Relaxed structures: InSbSeTe2

One point defect at a time was put into InSbSeTe2: Te-on-Se antisite (3-fold site); Sb vacancy (site 1 of 2); Te vacancy (site 2 of 4). The perfect cell has 30 atoms. Its lattice was held, and the atoms relaxed.

InSbSeTe2 (Cm), relaxed in PBE+D3(BJ) (VASP):
{"group": "Cm", "cell": {"a": 7.284, "b": 4.205, "c": 19.217, "beta": 97.26}, "sites": [["In", "2a", 0.1987, 0, 0.5963], ["In", "2a", 0.1997, 0.5, 0.0986], ["Sb", "2a", 0.2967, 0.5, 0.3901], ["Sb", "2a", 0.3051, 0, 0.915], ["Se", "2a", 0.0027, 0, 0.0089], ["Se", "2a", 0.1049, 0, 0.3142], ["Te", "2a", 0.108, 0.5, 0.8245], ["Te", "2a", 0.3925, 0.5, 0.6779], ["Te", "2a", 0.3933, 0, 0.1793], ["Te", "2a", 0.4983, 0, 0.4953]]}

A neutral Te-on-Se antisite (3-fold site) in InSbSeTe2 (Cm), 30-atom cell, relaxed in PBE+D3(BJ) (VASP):
30
Lattice="-6.3082 -3.642 0 0 -7.284 0 2.1027 1.214 19.063" pbc="T T T"
Sb 0.015 -2.419 1.65
Sb -4.217 -9.702 1.652
Sb -2.1 -6.085 1.652
Te -4.203 -4.855 3.371
Te -0.005 -4.85 3.371
Te -2.1 -1.221 3.371
Te -4.193 -7.296 6.095
Te -0.004 -7.267 6.095
Te -2.124 -3.654 6.095
In -0.004 -2.43 7.61
In -4.209 -9.713 7.676
In -2.106 -6.072 7.676
Te -4.242 -4.877 9.563
Te -0.001 -4.814 9.561
Te -2.067 -1.236 9.561
Sb -4.161 -7.31 11.566
Sb 0 -7.232 11.566
Sb -2.149 -3.669 11.562
Se -2.101 -6.068 13.028
Se -4.203 -2.428 13.028
Te -0.001 -2.428 13.249
Te -2.129 -8.479 15.688
Te 0.003 -4.889 15.688
Te -4.171 -4.836 15.686
In -4.228 -7.267 17.236
In -2.073 -3.625 17.238
In 0.003 -0.029 17.236
Se -4.209 -9.71 18.927
Se -2.103 -6.074 18.927
Se -0.001 -2.429 18.916

A neutral Sb vacancy (site 1 of 2) in InSbSeTe2 (Cm), 30-atom cell, spin-polarized, relaxed in PBE+D3(BJ) (VASP):
29
Lattice="-6.3082 -3.642 0 0 -7.284 0 2.1027 1.214 19.063" pbc="T T T"
Sb -2.139 -6.087 1.809
Sb -4.238 -2.451 1.809
Te -4.515 -5.035 3.146
Te -0.019 -4.795 3.467
Te -2.06 -1.261 3.467
Te -4.177 -7.274 5.947
Te 0.023 -7.265 5.947
Te -2.137 -3.662 5.962
In -0.02 -2.44 7.537
In -4.198 -9.686 7.591
In -2.076 -6.077 7.591
Te -4.195 -4.85 9.537
Te 0.01 -4.837 9.518
Te -2.081 -1.214 9.518
Sb -4.189 -7.265 11.573
Sb -2.113 -3.648 11.572
Sb 0.025 0.005 11.573
Se 0.034 -2.408 13.034
Se -2.101 -6.059 13.05
Se -4.195 -2.432 13.05
Te -0.005 -4.849 15.627
Te -2.099 -1.222 15.627
Te -4.183 -4.843 15.944
In -4.217 -7.382 17.314
In -0.091 -7.245 17.314
In -1.984 -3.574 17.378
Se -4.146 -9.552 18.993
Se -1.935 -6.099 18.993
Se -0.059 -2.462 19.036

A neutral Te vacancy (site 2 of 4) in InSbSeTe2 (Cm), 30-atom cell, relaxed in PBE+D3(BJ) (VASP):
29
Lattice="-6.3082 -3.642 0 0 -7.284 0 2.1027 1.214 19.063" pbc="T T T"
Sb -2.094 -6.064 1.611
Sb -4.204 -2.427 1.603
Sb 0.01 -2.424 1.611
Te -2.05 -1.184 3.344
Te 0.019 -4.883 3.352
Te -4.22 -4.826 3.352
Te -4.186 -7.259 5.972
Te -2.071 -3.638 5.972
In -4.043 -2.334 7.75
In -2.282 -5.951 7.797
In 0.014 -2.643 7.797
Te -0.011 -4.977 9.613
Te -4.316 -4.805 9.613
Te -2.033 -1.174 9.605
Sb -4.208 -7.276 11.602
Sb -2.097 -3.648 11.602
Sb -0.008 -0.005 11.798
Se -2.174 -6.052 13.127
Se -0.019 -2.499 13.127
Se -4.163 -2.403 13.107
Te -0.002 -4.882 15.619
Te -4.229 -4.845 15.619
Te -2.117 -1.222 15.615
In -4.218 -7.278 17.163
In -2.104 -3.656 17.163
In -0.028 -0.016 17.174
Se -2.079 -6.063 18.884
Se -4.185 -2.416 18.911
Se 0.018 -2.411 18.884
